Relaxed structures from a DFT study of interstitial Ag in AlN (P63mc)

They can include metastable forms and reference structures, such as a clean host or a free molecule. Learned potentials proposed many of the starting structures, and made any amorphous part.

A periodic cell (AgAl32N32, charge -3, atomic moments summing to 0.8 μB), relaxed in r2SCAN:
65
Lattice="7.7677 2.6908 -4.9791 -1.5535 8.0724 -4.9791 7.7677 2.6908 4.9791" pbc="T T T"
N 4.795 9.957 -8.543
N 7.687 9.847 -8.081
Al 6.023 8.989 -7.502
Ag 2.985 9.077 -6.539
N 9.181 8.961 -5.668
N 10.852 11.68 -5.659
N 7.719 6.315 -5.57
N 4.611 6.315 -5.541
N 6.169 9.008 -5.534
Al 10.857 9.726 -5.396
Al 12.551 12.655 -5.413
Al 7.661 4.531 -4.955
Al -0.034 7.194 -4.977
Al 6.166 7.212 -5.013
Al 9.235 7.255 -4.956
Al 7.73 9.906 -5.008
Al 3.067 7.189 -4.847
Al 4.644 9.913 -4.836
N 3.038 9.022 -4.454
Al 10.821 11.706 -3.714
N 10.866 9.73 -3.547
N 1.549 4.442 -3.073
N 4.617 4.456 -3.128
N 7.609 4.515 -3.071
N 6.192 7.194 -3.133
N 9.221 7.306 -3.072
N 12.41 7.27 -3.101
N 7.782 9.931 -3.126
N 13.972 9.881 -3.099
N 3.075 7.044 -2.857
N 10.662 4.615 -2.823
N 4.768 9.972 -2.843
Al 9.131 3.568 -2.553
Al 10.805 6.465 -2.554
Al 3.072 8.995 -2.639
Al 3.16 3.412 -2.499
Al 6.054 3.419 -2.485
Al -0.006 3.601 -2.489
Al 1.444 6.215 -2.532
Al 4.703 6.21 -2.545
Al 7.733 6.303 -2.49
Al 6.306 8.975 -2.545
Al 12.325 9.137 -2.522
Al 9.389 9.189 -2.489
N 9.163 3.542 -0.714
N 4.76 6.242 -0.698
N 10.842 6.45 -0.715
N 13.924 6.421 -0.692
N 6.308 8.911 -0.701
N 7.777 6.283 -0.597
N 1.445 0.939 -0.498
N 6.198 3.617 -0.511
N 3.024 3.676 -0.493
Al 10.688 4.6 -0.501
N 9.297 8.987 -0.521
Al 4.636 4.519 0.004
Al 7.761 4.505 0.02
Al 6.224 7.179 -0.02
Al 9.309 7.188 0.019
Al 12.382 7.204 -0.03
Al 2.99 1.871 0.152
N 10.671 4.606 1.336
N 7.81 4.524 1.907
Al 6.22 3.732 2.446
Al 9.496 3.645 2.478

A periodic cell (AgAl32N32, charge -2, atomic moments summing to 0.4 μB), relaxed in r2SCAN:
65
Lattice="7.7677 2.6908 -4.9791 -1.5535 8.0724 -4.9791 7.7677 2.6908 4.9791" pbc="T T T"
N 4.792 10.006 -8.531
N 7.686 9.858 -8.078
Al 6.011 9.005 -7.491
Ag 3.002 8.949 -6.522
N 4.588 6.338 -5.564
N 7.715 6.317 -5.592
N 9.203 8.955 -5.631
N 10.848 11.687 -5.621
N 6.191 9.005 -5.53
Al 12.555 12.674 -5.406
Al 10.857 9.738 -5.313
Al 7.67 4.541 -4.976
Al -0.032 7.202 -4.982
Al 6.166 7.215 -5.017
Al 9.249 7.218 -4.987
Al 7.737 9.904 -4.997
Al 4.644 9.875 -4.856
Al 3.069 7.13 -4.74
N 3.045 8.968 -4.446
Al 10.839 11.775 -3.684
N 10.867 9.76 -3.449
N 1.507 4.488 -3.103
N 4.624 4.46 -3.12
N 7.648 4.538 -3.09
N 6.185 7.191 -3.131
N 12.407 7.235 -3.134
N 9.241 7.279 -3.101
N 7.782 9.931 -3.119
N 13.953 9.891 -3.1
N 4.758 9.967 -2.851
N 10.681 4.608 -2.84
N 3.073 7.027 -2.82
Al 3.079 3.53 -2.56
Al 3.07 8.992 -2.621
Al 6.134 3.498 -2.539
Al 9.155 3.576 -2.543
Al 1.426 6.237 -2.495
Al 4.705 6.217 -2.506
Al 7.738 6.314 -2.504
Al 10.812 6.439 -2.547
Al 6.296 8.978 -2.544
Al 9.359 9.127 -2.523
Al 12.35 9.076 -2.545
N 9.181 3.552 -0.696
N 4.742 6.237 -0.66
N 13.917 6.439 -0.699
N 10.836 6.455 -0.705
N 6.302 8.918 -0.694
N 3.038 3.609 -0.582
N 6.186 3.576 -0.579
N 7.765 6.287 -0.611
N 9.32 9.021 -0.564
N 1.44 0.941 -0.515
Al 10.688 4.613 -0.442
Al 4.633 4.481 -0.032
Al 7.742 4.497 -0.003
Al 6.218 7.184 -0.016
Al 9.289 7.213 -0.013
Al 12.38 7.221 -0.039
Al 3.001 1.823 0.145
N 10.686 4.656 1.406
N 7.798 4.526 1.883
Al 6.221 3.72 2.439
Al 9.481 3.646 2.48
Al 7.738 6.298 2.469

A periodic cell (AgAl32N32, charge -2, atomic moments summing to 1.5 μB), relaxed in r2SCAN:
65
Lattice="7.7677 2.6908 -4.9791 -1.5535 8.0724 -4.9791 7.7677 2.6908 4.9791" pbc="T T T"
N 4.753 9.947 -8.497
N 7.682 9.858 -8.078
Al 6.036 8.986 -7.498
Ag 2.971 9.025 -6.578
N 9.186 8.958 -5.664
N 10.851 11.684 -5.659
N 7.717 6.318 -5.574
N 4.611 6.307 -5.54
N 6.168 9.012 -5.545
Al 10.851 9.724 -5.396
Al 12.55 12.664 -5.399
Al 7.672 4.54 -4.961
Al -0.029 7.201 -4.978
Al 6.163 7.214 -5.012
Al 9.235 7.245 -4.962
Al 7.729 9.903 -5.007
Al 3.069 7.162 -4.836
Al 4.655 9.916 -4.844
N 3.044 9.017 -4.529
Al 10.864 11.685 -3.759
N 10.862 9.765 -3.52
N 1.546 4.445 -3.081
N 4.621 4.466 -3.124
N 7.629 4.515 -3.074
N 6.191 7.198 -3.129
N 9.236 7.299 -3.075
N 12.401 7.268 -3.1
N 7.769 9.923 -3.127
N 13.972 9.882 -3.104
N 10.682 4.606 -2.855
N 3.071 7.06 -2.865
N 4.749 9.969 -2.865
Al 3.065 9.003 -2.673
Al 3.141 3.473 -2.499
Al 6.081 3.464 -2.496
Al -0.012 3.604 -2.493
Al 9.152 3.576 -2.535
Al 1.439 6.222 -2.532
Al 4.702 6.222 -2.54
Al 7.735 6.309 -2.496
Al 10.808 6.447 -2.536
Al 6.29 8.975 -2.541
Al 12.333 9.132 -2.517
Al 9.371 9.169 -2.492
N 9.184 3.563 -0.685
N 4.746 6.242 -0.688
N 10.835 6.424 -0.686
N 13.931 6.417 -0.685
N 6.296 8.928 -0.689
N 7.767 6.287 -0.604
N 1.454 0.945 -0.52
N 6.194 3.61 -0.532
N 3.026 3.662 -0.522
N 9.296 8.985 -0.523
Al 10.704 4.593 -0.429
Al 4.633 4.51 0
Al 7.745 4.511 0.009
Al 6.217 7.183 -0.021
Al 9.294 7.193 0.011
Al 12.385 7.202 -0.026
Al 2.984 1.875 0.153
N 10.745 4.571 1.448
N 7.806 4.524 1.896
Al 6.214 3.729 2.447
Al 9.447 3.628 2.48

A periodic cell (AgAl32N32, atomic moments summing to 0.7 μB), relaxed in r2SCAN:
65
Lattice="7.7677 2.6908 -4.9791 -1.5535 8.0724 -4.9791 7.7677 2.6908 4.9791" pbc="T T T"
N 7.616 9.875 -8.306
N 4.641 9.863 -8.027
Al 6.212 8.965 -7.468
Al 3.099 9.023 -7.421
Ag 9.281 9.781 -6.463
N 4.747 6.203 -5.569
N 3.081 9.03 -5.566
N 7.792 6.293 -5.543
N 6.191 8.965 -5.523
N 10.865 11.602 -5.505
Al 3.216 7.207 -5.219
Al 7.74 4.488 -4.956
Al 4.672 4.445 -4.938
Al 6.228 7.16 -4.949
Al 4.624 9.866 -4.949
Al 12.4 12.54 -4.937
Al 9.308 7.1 -4.782
Al 10.953 9.844 -4.702
Al 7.632 9.858 -4.695
N 9.29 8.911 -4.575
Al 1.54 6.208 -3.522
N 1.545 4.371 -3.272
N 3.228 7.175 -3.331
N 7.73 4.449 -3.066
N 10.859 4.456 -3.082
N 6.204 7.147 -3.059
N 12.418 7.15 -3.076
N 4.608 9.853 -3.058
N 13.996 9.859 -3.056
N 4.642 4.459 -3.043
N 9.309 7.021 -2.839
N 7.632 9.905 -2.805
N 10.968 9.892 -2.808
Al 9.3 8.928 -2.625
Al 9.294 3.54 -2.525
Al 0.023 3.61 -2.485
Al 3.062 3.599 -2.489
Al 6.193 3.566 -2.458
Al 10.92 6.203 -2.45
Al 4.621 6.259 -2.49
Al 3.073 8.898 -2.517
Al 7.701 6.204 -2.445
Al 6.102 8.914 -2.436
Al 12.509 8.913 -2.441
N 1.529 0.966 -0.586
N 3.057 3.603 -0.572
N 6.179 3.57 -0.565
N 7.678 6.213 -0.585
N 10.941 6.198 -0.584
N 13.983 6.248 -0.567
N 4.62 6.263 -0.55
N 6.108 8.899 -0.587
N 9.27 3.558 -0.523
N 9.306 8.931 -0.505
Al 9.311 7.001 -0.213
Al 7.629 9.907 -0.237
Al 3.083 1.802 0.015
Al 10.862 4.439 0.043
Al 4.627 4.467 0.009
Al 7.71 4.461 0.043
Al 6.186 7.145 0.032
N 7.719 4.495 1.933
N 10.853 4.471 1.928
Al 6.197 3.562 2.518
Al 9.277 3.655 2.536

A periodic cell (AgAl78N78, charge +1), relaxed in r2SCAN:
157
Lattice="10.8748 2.6908 4.9791 6.2141 5.3816 -9.9581 -1.5535 8.0724 9.9581" pbc="T T T"
Al 7.776 6.274 -7.468
N 7.79 6.285 -5.569
N 10.857 6.289 -5.561
N 4.681 6.273 -5.545
Al 4.665 4.479 -4.958
Al 6.237 7.177 -4.967
Al 12.415 7.172 -4.95
Al 9.323 7.107 -4.836
N 9.321 8.933 -4.766
N 7.767 4.472 -3.087
N 6.229 7.18 -3.068
N 15.531 7.171 -3.059
N 14.005 9.856 -3.059
N 4.659 4.474 -3.033
N 12.43 7.169 -3.045
N 9.325 7.064 -2.945
N 7.67 9.908 -2.903
N 10.979 9.902 -2.898
Al 9.322 8.955 -2.618
Al 3.111 3.566 -2.484
Al 6.242 3.558 -2.521
Al 4.664 6.302 -2.516
Al 13.984 6.271 -2.465
Al 15.554 8.964 -2.473
Al 7.754 6.245 -2.44
Al 10.895 6.248 -2.426
Al 12.483 8.948 -2.403
Al 6.164 8.96 -2.413
N 1.496 0.845 -0.636
N 6.257 3.557 -0.63
N 4.661 6.32 -0.625
N 7.744 6.255 -0.553
N 13.99 6.263 -0.552
N 9.316 8.963 -0.625
N 4.64 11.644 -0.576
N 13.982 11.655 -0.585
N 3.107 3.55 -0.495
N 10.897 6.262 -0.535
N 12.459 8.941 -0.52
N 6.186 8.967 -0.536
N 7.763 11.688 -0.54
N 10.887 11.667 -0.543
Al 3.105 1.581 -0.169
Al 4.784 4.549 -0.152
Al 7.787 4.467 0.016
Al 10.872 4.466 0.005
Al 3.099 7.193 -0.017
Al 6.221 7.187 0.017
Al 9.316 7.183 -0.032
Al 12.441 7.156 0.047
Al 10.864 9.849 -0.029
Al 4.64 9.864 0.033
Al 7.777 9.861 -0.023
Al 13.999 9.87 0.014
Al 6.182 12.527 0.027
Al 9.339 12.534 0.035
Al 12.438 12.556 0.022
Al 3.106 3.461 1.42
N 3.108 1.681 1.743
N 1.506 4.499 1.736
N 4.704 4.497 1.745
N 0.015 1.794 1.898
N 7.758 4.469 1.914
N 10.853 4.466 1.894
N 3.104 7.176 1.889
N 6.227 7.183 1.907
N 9.308 7.176 1.88
N 4.65 9.865 1.929
N 7.768 9.869 1.891
N 10.862 9.867 1.884
N 13.987 9.879 1.903
N 15.517 12.548 1.908
N 6.199 12.55 1.92
N 9.32 12.559 1.922
N 12.423 12.561 1.915
N 12.435 7.161 1.965
Al 1.511 6.314 2.443
Al 12.421 8.998 2.448
Al 6.202 3.58 2.499
Al 9.308 3.569 2.502
Al 4.693 6.313 2.458
Al 7.773 6.27 2.489
Al 10.837 6.259 2.452
Al 3.099 8.97 2.504
Al 6.223 8.98 2.486
Al 9.314 8.967 2.472
Al 4.652 11.658 2.512
Al 7.766 11.654 2.49
Al 10.87 11.657 2.487
Al 13.968 11.669 2.503
Al 9.315 14.349 2.498
Al 12.418 14.35 2.504
Ag 3.097 4.506 3.391
N 10.824 6.253 4.345
N 12.415 9.016 4.345
N 0.006 3.591 4.396
N 6.204 3.586 4.409
N 9.311 3.573 4.399
N 1.538 6.252 4.393
N 4.671 6.252 4.404
N 7.758 6.265 4.394
N 3.104 8.95 4.408
N 6.22 8.963 4.384
N 9.318 8.961 4.381
N 4.658 11.656 4.411
N 7.77 11.656 4.392
N 10.866 11.671 4.389
N 13.967 11.67 4.4
N 12.411 14.354 4.405
Al 12.302 7.243 4.815
Al 7.773 4.474 4.996
Al 10.857 4.471 4.974
Al 3.104 7.159 4.998
Al 6.222 7.178 4.988
Al 9.297 7.171 4.978
Al 1.555 9.851 4.998
Al 4.67 9.854 4.969
Al 7.769 9.864 4.976
Al 10.849 9.888 4.961
Al 6.221 12.554 4.975
Al 9.318 12.559 4.985
Al 12.415 12.561 4.99
Al 13.968 15.239 4.997
Al 1.442 4.484 5.213
Al 4.768 4.483 5.216
N 3.108 7.139 6.888
N -0.013 7.162 6.876
N 6.222 7.181 6.885
N 9.324 7.169 6.88
N 1.552 9.845 6.925
N 4.67 9.845 6.861
N 7.769 9.866 6.875
N 10.852 9.875 6.865
N 9.33 12.547 6.889
N 12.424 12.554 6.895
Al -0.041 8.941 7.437
Al 3.139 8.934 7.433
Al 1.534 6.306 7.536
Al 4.684 6.302 7.537
Al 7.769 6.272 7.476
Al 10.88 6.275 7.465
Al 6.228 8.967 7.472
Al 9.308 8.963 7.468
Al 7.771 11.657 7.467
Al 10.871 11.66 7.477
N 3.159 8.919 9.318
N 6.224 8.962 9.372
N 9.318 8.96 9.368
N 7.773 11.649 9.368
N 10.881 11.648 9.382
Al 9.31 7.169 9.966
Al 4.675 9.848 9.955
Al 7.769 9.858 9.965
Al 10.862 9.855 9.963
N 4.647 9.867 11.857
N 7.76 9.855 11.866
Al 9.31 8.955 12.46

A periodic cell (AgAl78N78, charge +3, atomic moments summing to 1.5 μB), relaxed in r2SCAN:
157
Lattice="10.8748 2.6908 4.9791 6.2141 5.3816 -9.9581 -1.5535 8.0724 9.9581" pbc="T T T"
N 6.181 7.169 -7.627
Al 7.832 6.281 -7.315
N 7.788 6.262 -5.452
N 10.864 6.278 -5.54
N 4.621 6.306 -5.347
Al 12.409 7.184 -4.962
Al 4.661 4.475 -4.908
Al 7.793 4.474 -4.867
Al 6.228 7.189 -4.908
Al 9.341 7.188 -4.913
Ag 16.739 8.279 -4.118
N 12.423 7.181 -3.061
N 7.77 9.857 -3.067
N 10.871 9.873 -3.073
N 13.981 9.868 -3.065
N 4.662 4.483 -3.025
N 7.785 4.48 -2.978
N 6.223 7.179 -3.025
N 9.333 7.182 -3.026
N 15.533 7.21 -2.648
Al 3.113 3.603 -2.463
Al 6.207 3.586 -2.453
Al 4.658 6.286 -2.462
Al 7.771 6.293 -2.452
Al 6.227 8.958 -2.456
Al 9.327 8.978 -2.468
Al 12.408 8.982 -2.476
Al 10.873 6.286 -2.447
Al 13.932 6.264 -2.449
Al 15.395 9.053 -2.186
N 1.568 0.874 -0.664
N 4.691 11.663 -0.661
N 3.081 3.586 -0.57
N 6.186 3.592 -0.567
N 4.647 6.291 -0.563
N 7.753 6.301 -0.566
N 13.981 6.283 -0.551
N 6.202 8.993 -0.561
N 9.32 8.98 -0.576
N 12.426 8.993 -0.578
N 7.814 11.636 -0.604
N 10.869 11.657 -0.585
N 13.978 11.655 -0.579
N 10.88 6.294 -0.528
Al 6.314 12.503 -0.054
Al 3.095 1.807 0.026
Al 4.634 4.5 0.017
Al 7.707 4.52 -0.015
Al 10.912 4.516 0.028
Al 3.101 7.192 0.02
Al 6.193 7.193 0.021
Al 9.295 7.2 -0.003
Al 12.446 7.216 0.01
Al 4.65 9.875 0.035
Al 7.772 9.854 0.022
Al 10.862 9.871 0.02
Al 12.416 12.53 -0.005
Al 9.339 12.556 0.018
Al 13.929 9.9 0.108
N 3.078 1.791 1.922
N 6.153 1.812 1.887
N 1.539 4.486 1.908
N 4.629 4.495 1.915
N 7.692 4.529 1.876
N 3.101 7.194 1.916
N 6.194 7.199 1.919
N 9.275 7.216 1.89
N 12.464 7.227 1.895
N 4.656 9.893 1.928
N 7.748 9.889 1.921
N 10.857 9.858 1.923
N 12.403 12.505 1.888
N 15.537 12.518 1.901
N 6.199 12.572 1.907
N 9.311 12.561 1.921
N 10.906 4.528 2.042
N 13.964 9.889 1.976
Al 9.235 3.638 2.227
Al 10.873 6.47 2.397
Al 12.263 14.26 2.396
Al 3.09 3.595 2.511
Al 6.167 3.601 2.5
Al 1.562 6.284 2.493
Al 4.649 6.29 2.503
Al 7.735 6.313 2.503
Al 3.105 8.978 2.508
Al 6.207 8.977 2.521
Al 9.293 8.999 2.522
Al 12.422 9.003 2.541
Al 10.85 11.636 2.523
Al 7.78 11.657 2.534
Al 13.971 11.667 2.533
Al 9.289 14.351 2.518
Al 4.7 11.604 2.644
Al 10.891 4.586 4.077
Al 13.905 15.185 4.079
N 9.256 3.627 4.196
N 10.865 6.369 4.315
N 12.348 14.315 4.317
N 0.01 3.594 4.427
N 3.107 3.579 4.408
N 6.213 3.587 4.399
N 1.574 6.271 4.388
N 4.669 6.281 4.401
N 7.768 6.282 4.403
N 3.123 8.977 4.404
N 6.218 8.976 4.422
N 9.305 8.985 4.422
N 12.415 8.988 4.43
N 7.762 11.667 4.429
N 10.858 11.662 4.424
N 13.974 11.692 4.422
N 4.689 11.654 4.508
Al 1.571 4.486 4.999
Al 4.655 4.492 4.988
Al 7.742 4.5 4.988
Al 3.122 7.178 4.98
Al 6.212 7.182 4.999
Al 9.304 7.194 4.995
Al 12.425 7.196 4.998
Al 4.672 9.845 5.044
Al 1.588 9.871 4.985
Al 7.76 9.875 5.03
Al 10.859 9.873 5.021
Al 9.314 12.561 5.028
Al 12.41 12.552 5.005
N 0.049 7.15 6.839
N 3.121 7.184 6.879
N 6.217 7.184 6.903
N 9.318 7.183 6.895
N 1.592 9.887 6.876
N 4.67 9.861 6.933
N 7.765 9.879 6.946
N 10.867 9.873 6.928
N 9.314 12.561 6.946
N 12.42 12.571 6.902
Al 0.12 8.913 7.369
Al 1.609 6.254 7.456
Al 4.664 6.28 7.476
Al 7.759 6.291 7.481
Al 10.87 6.339 7.508
Al 3.123 8.964 7.491
Al 6.215 8.967 7.511
Al 9.316 8.973 7.499
Al 10.874 11.665 7.5
Al 7.777 11.659 7.554
N 3.077 8.964 9.385
N 6.2 8.967 9.43
N 9.314 8.96 9.421
N 10.883 11.668 9.421
N 7.776 11.661 9.53
Al 10.904 9.848 9.922
Al 9.316 7.146 9.969
Al 7.757 9.826 9.986
Al 4.619 9.879 9.953
N 7.747 9.819 12
Al 9.434 8.898 12.351

A periodic cell (AgAl78N78, charge -1), relaxed in r2SCAN:
157
Lattice="10.8748 2.6908 4.9791 6.2141 5.3816 -9.9581 -1.5535 8.0724 9.9581" pbc="T T T"
Al 7.706 6.267 -7.379
N 4.649 6.304 -5.582
N 10.862 6.276 -5.611
N 7.73 6.26 -5.5
Al 4.65 4.5 -5.029
Al 9.319 7.172 -5.014
Al 12.41 7.172 -5.039
Al 7.734 4.467 -4.93
Al 6.194 7.175 -4.947
N 4.658 4.517 -3.15
N 6.205 7.186 -3.054
N 9.314 7.181 -3.095
N 12.405 7.189 -3.127
N 15.542 7.202 -3.113
N 7.757 9.889 -3.06
N 10.87 9.896 -3.057
N 13.971 9.876 -3.074
N 7.726 4.468 -3.045
Al 13.97 6.323 -2.575
Al 3.178 3.482 -2.526
Al 6.139 3.485 -2.508
Al 4.657 6.262 -2.499
Al 7.765 6.266 -2.504
Al 10.866 6.278 -2.523
Al 6.216 8.977 -2.483
Al 9.319 8.973 -2.506
Al 12.415 8.973 -2.5
Al 15.516 8.984 -2.492
N 13.973 6.342 -0.705
N 1.549 0.915 -0.595
N 4.658 6.257 -0.592
N 7.787 6.286 -0.606
N 10.883 6.275 -0.609
N 6.217 8.969 -0.585
N 9.33 8.974 -0.603
N 12.423 8.973 -0.597
N 4.686 11.662 -0.585
N 7.8 11.683 -0.599
N 10.853 11.681 -0.578
N 13.963 11.666 -0.582
N 3.068 3.586 -0.529
N 6.244 3.59 -0.514
Al 4.655 4.46 0.025
Al 7.782 4.501 0.003
Al 10.864 4.478 -0.015
Al 3.113 7.158 -0.003
Al 6.224 7.155 -0.04
Al 9.334 7.181 -0.017
Al 12.434 7.177 -0.002
Al 4.67 9.867 -0.003
Al 7.782 9.877 -0.03
Al 10.88 9.872 -0.004
Al 13.97 9.869 0
Al 6.246 12.577 -0.01
Al 12.412 12.565 0.021
Al 9.323 12.495 0.189
Al 2.983 1.808 0.269
N 6.227 7.143 1.846
N -0.025 1.791 1.902
N 1.526 4.494 1.908
N 4.652 4.466 1.923
N 7.781 4.508 1.909
N 10.847 4.48 1.89
N 3.108 7.171 1.915
N 9.339 7.181 1.884
N 12.46 7.153 1.9
N 7.771 9.848 1.857
N 10.905 9.838 1.901
N 4.66 9.861 1.912
N 13.983 9.867 1.902
N 6.233 12.57 1.887
N 12.429 12.553 1.932
N 15.533 12.554 1.912
N 2.971 1.858 2.123
N 6.347 1.852 2.127
N 9.323 12.383 2.092
Al 6.249 8.926 2.401
Al 4.663 11.694 2.425
Al 9.316 14.326 2.365
Al 9.314 3.588 2.487
Al 1.523 6.273 2.458
Al 4.687 6.26 2.451
Al 7.792 6.287 2.48
Al 10.893 6.273 2.478
Al 12.45 8.933 2.486
Al 3.11 8.961 2.49
Al 9.33 8.972 2.472
Al 7.735 11.607 2.544
Al 13.986 11.65 2.498
Al 3.076 3.633 2.563
Al 6.238 3.635 2.553
Al 10.905 11.607 2.558
Al 12.491 14.334 2.575
N 1.514 6.258 4.34
N 4.699 6.261 4.333
N 6.292 8.912 4.261
N 4.65 11.713 4.289
N -0.012 3.581 4.404
N 3.1 3.628 4.449
N 6.214 3.617 4.435
N 9.315 3.589 4.384
N 7.778 6.274 4.382
N 10.866 6.276 4.386
N 3.109 8.969 4.446
N 9.325 8.965 4.374
N 12.433 8.965 4.39
N 7.715 11.629 4.428
N 10.9 11.645 4.448
N 13.994 11.65 4.407
N 12.462 14.326 4.457
Al 1.395 9.927 4.715
Al 4.817 9.922 4.737
Al 3.108 7.05 4.844
Al 9.295 12.562 4.917
Al 1.53 4.486 5.004
Al 4.668 4.496 5.011
Al 7.771 4.491 4.992
Al 10.861 4.484 4.977
Al 6.227 7.171 4.958
Al 9.32 7.174 4.974
Al 12.41 7.177 4.986
Al 7.768 9.842 4.992
Al 10.873 9.845 4.966
Al 12.443 12.54 5.013
Al 14.003 15.26 4.97
Al 3.105 9.034 6.501
N 1.322 9.899 6.519
N 4.896 9.899 6.537
N 3.112 7.134 6.703
N 10.861 9.84 6.844
N 9.286 12.566 6.826
N 0.009 7.18 6.861
N 6.21 7.18 6.866
N 9.313 7.165 6.878
N 7.796 9.847 6.89
N 12.43 12.548 6.918
Al 0.002 8.986 7.426
Al 6.209 8.98 7.449
Al 10.815 11.638 7.371
Al 1.588 6.327 7.451
Al 4.633 6.325 7.467
Al 7.752 6.283 7.474
Al 10.864 6.272 7.479
Al 9.323 8.953 7.476
Al 7.746 11.655 7.455
Ag 3.104 9.802 8.551
N 10.786 11.61 9.233
N 9.318 8.95 9.374
N 6.213 8.977 9.387
N 7.762 11.653 9.365
Al 10.861 9.869 9.933
Al 9.307 7.167 9.969
Al 7.779 9.864 9.961
Al 4.776 9.879 10.229
N 3.102 8.912 10.401
N 7.797 9.857 11.871
Al 9.349 8.97 12.446

A periodic cell (AgAl78N78, charge +2, atomic moments summing to 0.8 μB), relaxed in r2SCAN:
157
Lattice="10.8748 2.6908 4.9791 6.2141 5.3816 -9.9581 -1.5535 8.0724 9.9581" pbc="T T T"
N 6.179 7.152 -7.62
Al 7.806 6.272 -7.319
N 10.868 6.282 -5.541
N 7.8 6.258 -5.444
N 4.602 6.32 -5.327
Al 12.412 7.192 -4.964
Al 4.659 4.48 -4.94
Al 7.798 4.474 -4.869
Al 6.225 7.193 -4.938
Al 9.339 7.188 -4.917
Ag 16.692 8.312 -4.128
N 12.43 7.187 -3.064
N 7.771 9.866 -3.064
N 10.873 9.878 -3.075
N 13.985 9.869 -3.066
N 4.658 4.483 -3.039
N 7.787 4.481 -2.978
N 6.223 7.189 -3.038
N 9.339 7.19 -3.028
N 15.55 7.226 -2.645
Al 3.111 3.605 -2.473
Al 6.201 3.589 -2.47
Al 4.656 6.29 -2.487
Al 7.77 6.301 -2.468
Al 13.965 6.291 -2.452
Al 6.225 8.964 -2.463
Al 9.327 8.985 -2.47
Al 12.416 8.988 -2.479
Al 10.881 6.294 -2.45
Al 15.413 9.044 -2.168
N 1.556 0.879 -0.664
N 4.684 11.676 -0.661
N 3.075 3.588 -0.576
N 6.176 3.594 -0.582
N 4.644 6.296 -0.575
N 7.748 6.313 -0.581
N 6.197 9.003 -0.564
N 9.316 8.988 -0.577
N 12.42 8.999 -0.578
N 7.8 11.647 -0.597
N 10.864 11.663 -0.585
N 13.973 11.663 -0.579
N 10.876 6.3 -0.532
N 13.967 6.278 -0.548
Al 3.081 1.809 0.027
Al 4.628 4.504 0.007
Al 7.698 4.529 -0.037
Al 10.91 4.52 0.024
Al 3.099 7.197 0.014
Al 6.188 7.2 0.012
Al 9.291 7.205 -0.011
Al 12.446 7.218 0.007
Al 4.646 9.891 0.038
Al 7.766 9.863 0.023
Al 10.86 9.875 0.02
Al 6.297 12.517 -0.016
Al 12.412 12.536 -0.007
Al 9.331 12.56 0.023
Al 13.925 9.905 0.112
N 7.671 4.543 1.842
N 3.071 1.79 1.923
N 6.149 1.818 1.88
N 1.53 4.484 1.906
N 4.619 4.5 1.908
N 3.097 7.2 1.912
N 6.187 7.207 1.912
N 9.273 7.217 1.882
N 12.459 7.232 1.894
N 4.656 9.905 1.93
N 7.753 9.885 1.922
N 10.854 9.862 1.924
N 12.403 12.513 1.885
N 15.533 12.527 1.903
N 6.235 12.556 1.93
N 9.32 12.562 1.925
N 10.904 4.532 2.025
N 13.952 9.9 1.982
Al 9.213 3.654 2.217
Al 10.871 6.466 2.391
Al 12.264 14.27 2.391
Al 3.082 3.593 2.508
Al 6.163 3.61 2.49
Al 1.558 6.283 2.49
Al 4.644 6.295 2.498
Al 7.728 6.315 2.493
Al 3.106 8.989 2.505
Al 6.203 8.987 2.518
Al 9.292 8.997 2.52
Al 12.418 9.004 2.542
Al 10.854 11.642 2.524
Al 7.784 11.658 2.54
Al 13.97 11.677 2.534
Al 9.284 14.355 2.516
Al 4.695 11.638 2.64
N 9.219 3.652 4.12
Al 10.866 4.582 4.078
Al 13.897 15.213 4.084
N 10.859 6.371 4.304
N 12.345 14.322 4.306
N 0.009 3.613 4.431
N 3.104 3.585 4.407
N 6.207 3.595 4.391
N 1.573 6.277 4.385
N 4.664 6.286 4.399
N 7.762 6.287 4.395
N 3.121 8.98 4.403
N 6.218 8.977 4.421
N 9.306 8.983 4.422
N 12.411 8.989 4.431
N 7.775 11.663 4.438
N 10.863 11.666 4.425
N 13.973 11.699 4.422
N 4.701 11.652 4.516
Al 1.565 4.492 4.999
Al 4.653 4.495 4.985
Al 7.747 4.501 4.98
Al 3.118 7.183 4.98
Al 6.21 7.184 4.996
Al 9.302 7.191 4.993
Al 12.417 7.193 4.995
Al 1.582 9.877 4.985
Al 4.672 9.853 5.04
Al 7.762 9.874 5.029
Al 10.858 9.877 5.02
Al 9.318 12.566 5.028
Al 12.413 12.565 5.006
N 0.044 7.154 6.835
N 3.117 7.186 6.88
N 6.215 7.185 6.901
N 9.318 7.18 6.892
N 1.586 9.885 6.877
N 4.667 9.858 6.931
N 7.765 9.878 6.945
N 10.865 9.879 6.926
N 9.317 12.566 6.944
N 12.422 12.583 6.901
Al 0.109 8.916 7.373
Al 1.6 6.262 7.464
Al 4.661 6.283 7.475
Al 7.761 6.286 7.479
Al 10.865 6.304 7.506
Al 3.118 8.967 7.491
Al 6.212 8.969 7.508
Al 9.317 8.969 7.496
Al 7.779 11.662 7.547
Al 10.879 11.674 7.498
N 3.07 8.967 9.386
N 6.196 8.973 9.426
N 9.31 8.964 9.416
N 10.88 11.669 9.416
N 7.772 11.667 9.518
Al 4.612 9.885 9.946
Al 10.9 9.851 9.92
Al 9.316 7.151 9.969
Al 7.755 9.832 9.983
N 7.742 9.824 11.984
Al 9.425 8.91 12.355
